Computed properties of Fe2Co9Pd (P3m1)

The starting structure is that of Co (P6_3/mmc), with 1/6 of the Co replaced by Fe and 1/12 of the Co replaced by Pd in one ordered arrangement.

The geometry is from PBEsol (VASP, 450 eV cutoff) under symmetry constraints. Single-point runs followed with r2SCAN (GPAW). Values from the machine-learned potential MACE-MPA-0 follow a separate relaxation.

Computing times, on virtual CPUs of a shared Intel Xeon server
Method | k-points | One run
PBEsol (VASP) | 15×15×1 | not given
r2SCAN (GPAW) | 15×15×1 | 29 min on 8 CPUs
MS-PBEl (VASP) | 15×15×1 | not given
MACE-MPA-0 | n/a | under 1 s on 1 CPU
One run is the wall time to compute the 12-atom cell from scratch, at fixed geometry with those k-points, plus any analysis of its bands, orbitals and charges, which differs between methods.

The spins were started parallel, and another order may lie lower.

The crystal is trigonal (P3m1). Its primitive cell in fractional coordinates:
a, b, c = 2.499, 2.499, 24.261 Å; α, β, γ = 90°, 90°, 120°
Fe 0.6667 0.3333 0.2975
Fe 0.6667 0.3333 0.9498
Co 0.6667 0.3333 0.1334
Co 0.3333 0.6667 0.2125
Co 0.3333 0.6667 0.3816
Co 0.6667 0.3333 0.462
Co 0.3333 0.6667 0.5429
Co 0.6667 0.3333 0.6236
Co 0.3333 0.6667 0.7043
Co 0.6667 0.3333 0.7852
Co 0.3333 0.6667 0.8655
Pd 0.3333 0.6667 0.0418

Formation energy (eV/atom): PBEsol gives 0.067, MACE-MPA-0 gives 0.059
Spin moment per atom (μB): PBEsol gives 1.63, r2SCAN gives 1.77
Volume per atom (Å³): PBEsol gives 10.94, MACE-MPA-0 gives 11.67
Bulk modulus (GPa): MACE-MPA-0 gives 171

It has no band gap in PBEsol, and the states at the Fermi level are mainly Co d.

At 0 K, MACE-MPA-0 finds no imaginary vibration at the zone centre. In PBEsol it is unstable against its elements.